Monoclinic HfTiTe3 from first principles

This crystal was derived from ZrTiTe3 (P21/m) by replacing Zr by Hf.

r2SCAN: meta-GGA DFT (VASP), gave the structure
PBEsol: plane-wave DFT (VASP), relaxed for itself
PET-OMat-S: machine-learned potential, relaxed for itself
SOGGA: plane-wave DFT (VASP), relaxed for itself

Computing times, on virtual CPUs of a shared AMD EPYC server
Method | k-points | One run
r2SCAN (VASP) | 5×8×3 | not given
r2SCAN (GPAW) | 5×8×3 | 3.5 min on 8 CPUs
PBEsol (VASP) | 5×8×3 | not given
SOGGA (VASP) | 5×8×3 | not given
PET-OMat-S | n/a | under 1 s on 1 CPU
One run is the wall time to compute the 10-atom cell from scratch, at fixed geometry with those k-points, plus any analysis of its bands, orbitals and charges, which differs between methods.

SOGGA is a GGA for solids, which keeps the gradient expansion to second order. The density of states is a broadened average over interpolated bands, and can be 20% or more from the value at the Fermi level itself.

{"space_group": "P21/m (No. 11)", "abc_angstrom": [7.161, 3.953, 9.828], "angles": [90, 104.82, 90], "sites": [["Ti", "2e", 0.3699, 0.75, 0.3469], ["Hf", "2e", 0.2202, 0.75, 0.0065], ["Te", "2e", 0.4832, 0.25, 0.1679], ["Te", "2e", 0.2509, 0.25, 0.5024], ["Te", "2e", 0.0223, 0.25, 0.8088]]}

At 0 K, PET-OMat-S finds no imaginary vibration in a supercell of 80 atoms.

Property | Method and value
Formation energy (eV/atom) | r2SCAN gives −0.874, PBEsol gives −0.774, PET-OMat-S gives −0.754, SOGGA gives −0.776
Volume per atom (Å³) | r2SCAN gives 26.89, PBEsol gives 25.07, PET-OMat-S gives 26.47, SOGGA gives 24.51
Bulk modulus (GPa) | PET-OMat-S gives 46
Density of states within 0.4 eV of E_F (states/eV per atom) | r2SCAN gives 0.61, PBEsol gives 0.68, SOGGA gives 0.66

It has no band gap in r2SCAN, and the states at the Fermi level are mainly Ti d and Hf d.